Relaxed structures: SrSnZnSb2

In SrSnZnSb2, a fraction x of the Zn atoms was replaced by Cd. Every composition used one cell of 10 atoms with 2 of these sites, and the atoms and the lattice relaxed.

SrSnZnSb2 (Cmc21), relaxed in PBEsol (VASP):
{"group": "Cmc2_1", "cell": {"a": 4.847, "b": 16.613, "c": 6.994}, "sites": [["Sb", "4a", 0, 0.1693, 0.0027], ["Sb", "4a", 0, 0.4458, 0.0042], ["Sn", "4a", 0, 0.0166, 0.7869], ["Sr", "4a", 0, 0.1907, 0.4915], ["Zn", "4a", 0, 0.3968, 0.6208]]}

Sr2Sn2ZnCdSb4 (Cm), relaxed in PBEsol (VASP):
{"group": "Cm", "cell": {"a": 16.983, "b": 4.831, "c": 7.096, "beta": 90.82}, "sites": [["Cd", "2a", 0.1074, 0.5, 0.6247], ["Sb", "2a", 0.0516, 0.5, 0.0154], ["Sb", "2a", 0.1771, 0, 0.4877], ["Sb", "2a", 0.3281, 0.5, 0.0017], ["Sb", "2a", 0.4433, 0, 0.5009], ["Sn", "2a", 0.0199, 0, 0.2937], ["Sn", "2a", 0.477, 0.5, 0.7953], ["Sr", "2a", 0.1889, 0, 0.986], ["Sr", "2a", 0.3119, 0.5, 0.4852], ["Zn", "2a", 0.3948, 0, 0.1218]]}

SrSnCdSb2 (Cmc21), relaxed in PBEsol (VASP):
{"group": "Cmc2_1", "cell": {"a": 4.863, "b": 17.244, "c": 7.104}, "sites": [["Cd", "4a", 0, 0.3916, 0.6237], ["Sb", "4a", 0, 0.1787, 0.9858], ["Sb", "4a", 0, 0.4445, 0.019], ["Sn", "4a", 0, 0.0247, 0.798], ["Sr", "4a", 0, 0.1871, 0.4798]]}
